Computed properties of Hf3W3Si2C4 (P3m1)

Hf3W3Si2C4 was built from Hf3W3Al2C4 (P3m1; itself made from Ta3AlC2 by substitution) by replacing Al by Si.

How was it computed?
The geometry is from PBEsol (VASP, 520 eV cutoff) under symmetry constraints. Values from the machine-learned potential SevenNet-l3i5 follow a separate relaxation.

Computing times, on virtual CPUs of a shared server
Method | k-points | One run
PBEsol (VASP) | 12×12×2 | 3.3 min on 2 CPUs
SCAN (VASP) | 12×12×2 | 8.6 min on 2 CPUs
SevenNet-l3i5 | n/a | under 1 s on 1 CPU
One run is the wall time to compute the 12-atom cell from scratch, at fixed geometry with those k-points, plus any analysis of its bands, orbitals and charges, which differs between methods.

The density of states is a broadened average over interpolated bands, and can be 20% or more from the value at the Fermi level itself. The formation energy's elemental references include diamond-cubic C.

Where are the atoms?
The crystal is trigonal (P3m1). Its primitive cell in extended XYZ format, in Å:
12
Lattice="1.5802 -2.7371 0 -3.1605 0 0 0 0 -17.9048" pbc="T T T"
C 0 -1.825 -10.047
C 0 -1.825 -16.757
C -1.58 -0.912 -7.571
C -1.58 -0.912 -1.295
Si 0 0 -13.415
Si 0 0 -4.626
Hf -1.58 -0.912 -15.503
Hf -1.58 -0.912 -11.328
Hf 0 -1.825 -2.551
W 0 -1.825 -6.444
W 0 0 -8.862
W 0 0 -0.076

What does the calculation predict?
Property | PBEsol | SevenNet-l3i5
Formation energy (eV/atom) | −0.403 | −0.393
Volume per atom (Å³) | 12.91 | 13.37
Bulk modulus (GPa) | n/a | 216
Density of states within 0.4 eV of E_F (states/eV per atom) | 0.45 | n/a

It has no band gap in PBEsol, and the states at the Fermi level are mainly W d and Hf d.

What is known of its stability?
At 0 K, SevenNet-l3i5 finds it unstable, with imaginary vibration in a supercell of 48 atoms (down to 65i cm⁻¹).